Relaxed structures: BaGa3Si

One point defect at a time was put into BaGa3Si: Ga vacancy (5-fold site); Si-on-Ga antisite (4-fold site). The perfect cell has 45 atoms. Its lattice was held, and the atoms relaxed.

BaGa3Si (I4mm), relaxed in PBEsol:
{"group": "I4mm", "cell": {"a": 4.604, "c": 10.026}, "sites": [["Ba", "2a", 0, 0, 0.9997], ["Ga", "2a", 0, 0, 0.6247], ["Ga", "4b", 0, 0.5, 0.2535], ["Si", "2a", 0, 0, 0.3749]]}

A neutral Ga vacancy (5-fold site) in BaGa3Si (I4mm), 45-atom cell, relaxed in r2SCAN:
{"group": "I4mm", "cell": {"a": 13.934, "c": 10.151}, "sites": [["Ba", "2a", 0, 0, 0.6682], ["Ba", "8c", 0.1617, 0.1617, 0.1668], ["Ba", "8d", 0, 0.3337, 0.6699], ["Ga", "4b", 0, 0.5, 0.4206], ["Ga", "8c", 0.1686, 0.1686, 0.7913], ["Ga", "8d", 0, 0.16, 0.4177], ["Ga", "8d", 0, 0.1642, 0.9145], ["Ga", "8d", 0, 0.331, 0.2924], ["Ga", "16e", 0.1659, 0.3312, 0.4206], ["Si", "2a", 0, 0, 0.0357], ["Si", "8c", 0.1669, 0.1669, 0.5444], ["Si", "8d", 0, 0.3331, 0.0415]]}

A neutral Ga vacancy (5-fold site) in BaGa3Si (I4mm), 45-atom cell, relaxed in PBEsol:
{"group": "I4mm", "cell": {"a": 13.811, "c": 10.026}, "sites": [["Ba", "2a", 0, 0, 0.3383], ["Ba", "8c", 0.1636, 0.1636, 0.8329], ["Ba", "8d", 0, 0.3329, 0.3356], ["Ga", "4b", 0, 0.5, 0.0861], ["Ga", "8c", 0.1683, 0.1683, 0.4586], ["Ga", "8d", 0, 0.1557, 0.0809], ["Ga", "8d", 0, 0.1641, 0.5842], ["Ga", "8d", 0, 0.3299, 0.9586], ["Ga", "16e", 0.1655, 0.3313, 0.0875], ["Si", "2a", 0, 0, 0.7116], ["Si", "8c", 0.1661, 0.1661, 0.2105], ["Si", "8d", 0, 0.333, 0.7077]]}

A neutral Si-on-Ga antisite (4-fold site) in BaGa3Si (I4mm), 45-atom cell, relaxed in r2SCAN:
{"group": "Imm2", "cell": {"a": 13.934, "b": 13.934, "c": 10.151}, "sites": [["Ba", "2a", 0, 0, 0.6665], ["Ba", "4c", 0.1672, 0.5, 0.1677], ["Ba", "4d", 0, 0.333, 0.6653], ["Ba", "8e", 0.167, 0.1669, 0.1663], ["Ga", "2a", 0, 0, 0.2915], ["Ga", "2b", 0, 0.5, 0.9198], ["Ga", "4c", 0.1659, 0, 0.9199], ["Ga", "4c", 0.166, 0.5, 0.7898], ["Ga", "4c", 0.1668, 0, 0.4186], ["Ga", "4d", 0, 0.1666, 0.4203], ["Ga", "4d", 0, 0.1669, 0.9205], ["Ga", "4d", 0, 0.336, 0.2959], ["Ga", "8e", 0.1657, 0.334, 0.9193], ["Ga", "8e", 0.1661, 0.1665, 0.7924], ["Ga", "8e", 0.1676, 0.3318, 0.4198], ["Si", "2a", 0, 0, 0.0418], ["Si", "2b", 0, 0.5, 0.4215], ["Si", "4c", 0.1644, 0.5, 0.5365], ["Si", "4d", 0, 0.3343, 0.0434], ["Si", "8e", 0.1671, 0.1657, 0.5419]]}

A neutral Si-on-Ga antisite (4-fold site) in BaGa3Si (I4mm), 45-atom cell, relaxed in PBEsol:
{"group": "Imm2", "cell": {"a": 13.811, "b": 13.811, "c": 10.026}, "sites": [["Ba", "2a", 0, 0, 0.3331], ["Ba", "4c", 0.167, 0.5, 0.8343], ["Ba", "4d", 0, 0.3331, 0.3319], ["Ba", "8e", 0.1669, 0.1669, 0.8329], ["Ga", "2a", 0, 0, 0.958], ["Ga", "2b", 0, 0.5, 0.5866], ["Ga", "4c", 0.1661, 0.5, 0.4559], ["Ga", "4c", 0.1661, 0, 0.5868], ["Ga", "4c", 0.1669, 0, 0.0856], ["Ga", "4d", 0, 0.1666, 0.0871], ["Ga", "4d", 0, 0.167, 0.5875], ["Ga", "4d", 0, 0.336, 0.9622], ["Ga", "8e", 0.1658, 0.334, 0.5862], ["Ga", "8e", 0.166, 0.1665, 0.4587], ["Ga", "8e", 0.1676, 0.3319, 0.0868], ["Si", "2a", 0, 0, 0.7083], ["Si", "2b", 0, 0.5, 0.0885], ["Si", "4c", 0.1643, 0.5, 0.2031], ["Si", "4d", 0, 0.3341, 0.7101], ["Si", "8e", 0.1671, 0.1657, 0.2085]]}
